Crystal record: Gd3Ni4Si2P2 (Immm)

The starting structure is that of La3Ni4Si4 (Immm), with La replaced by Gd, and the Si on one of its sites replaced by P.

VASP relaxed the atoms and the lattice in PBE+U, with PBE PAW potentials (Si, P, Ni_pv, Gd), a 520 eV cutoff, Gaussian smearing of 0.1 eV, U = 6 eV on Gd f and 7×7×7 k-points along the computed cell's own vectors. The spins are collinear and spin–orbit coupling is left out, so no moment has an orbital part. An atom's moment is the part within a sphere round it, so the atoms' moments needn't add up to the cell's. In a test, a search of spin orders like the one below ended with antiparallel spins for three in four known antiferromagnets, and with parallel ones for seven in eight ferromagnets.

Computing times, on virtual CPUs of a shared Intel Xeon server
Method | k-points | Work | Runs | Total CPU time
PBE+U (VASP) | 7×7×7 | 1 cell of 11 atoms, relaxed | 5 | 90 h
A total includes any relaxation, mostly from another method's geometry, and further runs for band edges, spin states, other properties or references, whose cells and meshes can differ.

The PBE+U formation energy is against the pure elements, each relaxed by the same method, and has no fitted corrections. In a test on known compounds, such values lay typically 0.05 eV per atom from measured enthalpies, and over 0.18 in one case of ten. It doesn't show whether the crystal is stable against other compounds.

The crystal is orthorhombic, Immm (No. 71), with a = 3.946 Å, b = 3.969 Å, c = 23.077 Å. These and the sites are of the conventional cell, and the computed one has 11 atoms.

Element | Site | Position | Spin moment in PBE+U (μB)
Si | 4j | 0, 1/2, 0.1962 | −0.01
P | 4i | 0, 0, 0.4481 | −0.04
Ni | 4i | 0, 0, 0.2491 | 0.02
Ni | 4j | 0, 1/2, 0.0944 | −0.03
Gd | 4j | 1/2, 0, 0.1470 | 6.91
Gd | 2a | 0, 0, 0 | 6.92

Net spin moment of the 11-atom cell: PBE+U gives 21.61 μB
Formation energy: PBE+U gives −0.970 eV/atom
Volume: PBE+U gives 16.43 Å³ per atom

In PBE+U the state given has parallel spins, and no gap or one of under 0.1 eV. Its spins started with sizes of 1.5 μB on Ni and 7 μB on Gd. The crystal was first relaxed from a start with the spin of Gd opposed to those of the 3d metals, and two other patterns of signs were then tried at that geometry. The first state is the one given. The nearest other had antiparallel spins that cancel, and lay 10 meV per atom of Gd above it. So small a difference leaves the true order open. The relaxation kept the symmetry of the atoms and their starting spins. Any distortions of under 0.02 Å were then averaged out.